Relaxed structures: Mg2GeSiO6

One point defect at a time was put into Mg2GeSiO6: Ge vacancy; Si-on-Ge antisite; Ge interstitial. The perfect cell has 40 atoms. Its lattice was held, and the atoms relaxed.

A neutral Ge vacancy in Mg2GeSiO6 (R3), 40-atom cell, spin-polarized, relaxed in PBE (VASP):
{"group": "R3", "cell": {"a": 9.802, "c": 13.772}, "sites": [["Ge", "9b", 0.1654, 0.8314, 0.4886], ["Mg", "3a", 0, 0, 0.3328], ["Mg", "3a", 0, 0, 0.6413], ["Mg", "9b", 0.0018, 0.502, 0.6348], ["Mg", "9b", 0.1654, 0.3339, 0.6932], ["O", "9b", 0.0007, 0.692, 0.5769], ["O", "9b", 0.0018, 0.1853, 0.576], ["O", "9b", 0.0211, 0.3436, 0.0937], ["O", "9b", 0.0265, 0.1821, 0.2478], ["O", "9b", 0.0336, 0.8194, 0.0898], ["O", "9b", 0.1503, 0.143, 0.7604], ["O", "9b", 0.1615, 0.6809, 0.0903], ["O", "9b", 0.1667, 0.0237, 0.9122], ["Si", "3a", 0, 0, 0.8458], ["Si", "9b", 0.0007, 0.4972, 0.8451]]}

A neutral Si-on-Ge antisite in Mg2GeSiO6 (R3), 40-atom cell, relaxed in PBE (VASP):
{"group": "R3", "cell": {"a": 9.802, "c": 13.772}, "sites": [["Ge", "9b", 0.0002, 0.4999, 0.1545], ["Mg", "3a", 0, 0, 0.3593], ["Mg", "3a", 0, 0, 0.6382], ["Mg", "9b", 0.1656, 0.334, 0.9716], ["Mg", "9b", 0.1671, 0.83, 0.6931], ["O", "9b", 0.0177, 0.159, 0.2409], ["O", "9b", 0.0206, 0.6674, 0.243], ["O", "9b", 0.0221, 0.8515, 0.0951], ["O", "9b", 0.0241, 0.3416, 0.0911], ["O", "9b", 0.1445, 0.4763, 0.2424], ["O", "9b", 0.1517, 0.1433, 0.7583], ["O", "9b", 0.1554, 0.6831, 0.0911], ["O", "9b", 0.1667, 0.0213, 0.9093], ["Si", "3a", 0, 0, 0.1581], ["Si", "3a", 0, 0, 0.8431], ["Si", "9b", 0.0049, 0.5024, 0.8433]]}

A neutral Ge interstitial in Mg2GeSiO6 (R3), 40-atom cell, relaxed in PBE (VASP):
{"group": "R3", "cell": {"a": 9.802, "c": 13.772}, "sites": [["Ge", "3a", 0, 0, 0.0304], ["Ge", "3a", 0, 0, 0.1894], ["Ge", "9b", 0.0005, 0.4919, 0.1518], ["Mg", "3a", 0, 0, 0.3728], ["Mg", "3a", 0, 0, 0.6289], ["Mg", "9b", 0.0164, 0.506, 0.3572], ["Mg", "9b", 0.1646, 0.8237, 0.9728], ["O", "9b", 0.0107, 0.6957, 0.5756], ["O", "9b", 0.0183, 0.8036, 0.088], ["O", "9b", 0.0293, 0.3358, 0.0907], ["O", "9b", 0.0386, 0.1806, 0.2552], ["O", "9b", 0.146, 0.4762, 0.2419], ["O", "9b", 0.1554, 0.1328, 0.7501], ["O", "9b", 0.1623, 0.6725, 0.0962], ["O", "9b", 0.1646, 0.0053, 0.8969], ["Si", "3a", 0, 0, 0.8302], ["Si", "9b", 0.1596, 0.8209, 0.1752]]}
